Crystal record: Cs2Ru4AsP3 (Amm2)

This crystal was derived from CsRu2As2 (I4/mmm) by replacing 75% of the As by P in an ordered pattern.

Structure relaxed by r2SCAN in a DFT program. Relaxed separately: PBEsol and the machine-learned potential SevenNet-0.

Computing times, on virtual CPUs of a shared AMD EPYC server
Method | k-points | One run
r2SCAN | 6×6×6 | 2.3 min on 1 CPU
PBEsol | 6×6×6 | 92 s on 1 CPU
SevenNet-0 | n/a | under 1 s on 1 CPU
One run is the wall time to compute the 10-atom cell from scratch, at fixed geometry with those k-points, plus any analysis of its bands, orbitals and charges, which differs between methods.

The formation energy's elemental references include orthorhombic P. The density of states is a broadened average over interpolated bands, and can be 20% or more from the value at the Fermi level itself.

The crystal is orthorhombic (Amm2). Its primitive cell in JSON:
{"lattice_angstrom": [[-4.0575, 4.0575, 0.0], [-4.0562, -4.0562, 0.0], [2.0281, 2.0281, 7.1014]], "species": ["P", "P", "P", "As", "Ru", "Ru", "Ru", "Ru", "Cs", "Cs"], "fractional": [[0.0, 0.3282, 0.6564], [0.5, 0.8285, 0.6569], [0.5, 0.1759, 0.3518], [0.0, 0.661, 0.3221], [0.7478, 0.5002, 0.5048], [0.2522, 0.0045, 0.5048], [0.7478, 0.0045, 0.5048], [0.2522, 0.5002, 0.5048], [0.0, 0.998, 0.996], [0.5, 0.4989, 0.9978]]}

Property | r2SCAN | PBEsol | SevenNet-0
Formation energy (eV/atom) | −0.690 | −0.575 | −0.586
Volume per atom (Å³) | 23.37 | 22.49 | 23.67
Bulk modulus (GPa) | 53 | 50 | 46
Density of states within 0.4 eV of E_F (states/eV per atom) | 0.47 | 0.52 | n/a

It has no band gap in r2SCAN, and the states at the Fermi level are mainly Ru d and P p.

At 0 K, PBEsol finds no imaginary vibration at the zone centre. Its r2SCAN energy of mixing from CsRu2As2 and CsRu2P2 in the I4/mmm structure is −3 meV/atom.